Computed properties of Sr4OSe3 (Pmmm)

Sr4OSe3 was built from Ba4SSe3 (Pmmm) by replacing Ba by Sr, then replacing S by O.

How was it computed?
Structure relaxed by r2SCAN in our DFT code. Also run on that structure: the hybrid HSE06 (VASP) and the hybrid r2SCANh+SOC (our DFT code). Relaxed separately: PBEsol (our DFT code).

Computing times, on virtual CPUs of a shared AMD EPYC server
Method | k-points | One run
r2SCAN (our DFT code) | 6×4×3 | 36 s on 1 CPU
PBEsol (our DFT code) | 6×4×3 | 23 s on 1 CPU
r2SCAN+D3(BJ) (our DFT code) | 6×4×3 | 21 s on 1 CPU
r2SCANh+SOC (our DFT code) | 3×3×2 | 91 s on 4 CPUs
HSE06 (VASP) | 3×3×2 | not given
One run is the wall time to compute the 8-atom cell from scratch, at fixed geometry with those k-points, plus any analysis of its bands, orbitals and charges, which differs between methods.

A machine-learned potential finds that this structure, once disturbed, distorts and gains at least 35 meV per atom. r2SCANh is a global hybrid on r2SCAN.

What does the calculation predict?
Property | Method and value
Band gap (eV) | r2SCAN gives 2.25, HSE06 gives 2.74, PBEsol gives 1.66, r2SCANh+SOC gives 2.77
Formation energy (eV/atom) | r2SCAN gives −2.360, PBEsol gives −2.105
Volume per atom (Å³) | r2SCAN gives 27.56, PBEsol gives 26.63
Bulk modulus (GPa) | PBEsol gives 51
Harmonic-mean hole mass (m_e) | r2SCAN gives 0.63, PBEsol gives 0.53
Mean electronic permittivity | r2SCAN gives 4.57, PBEsol gives 5.26
Shear modulus (GPa) | PBEsol gives 28

In r2SCAN the gap is nearly direct; the valence edge is mainly Se p; the conduction edge is mainly Sr d.

What is known of its stability?
At 0 K, r2SCAN finds it unstable, with imaginary vibration at the zone centre (down to 131i cm⁻¹).

Where are the atoms?
data_Sr4OSe3
_symmetry_space_group_name_H-M 'Pmmm'
_symmetry_Int_Tables_number 47
_cell_length_a 4.192
_cell_length_b 6.112
_cell_length_c 8.604
_cell_angle_alpha 90
_cell_angle_beta 90
_cell_angle_gamma 90
loop_
_atom_site_label
_atom_site_fract_x
_atom_site_fract_y
_atom_site_fract_z
O1 0 0.5 0.5
Se1 0 0.5 0
Se2 0.5 0 0.2557
Sr1 0 0 0
Sr2 0 0 0.5
Sr3 0.5 0.5 0.2865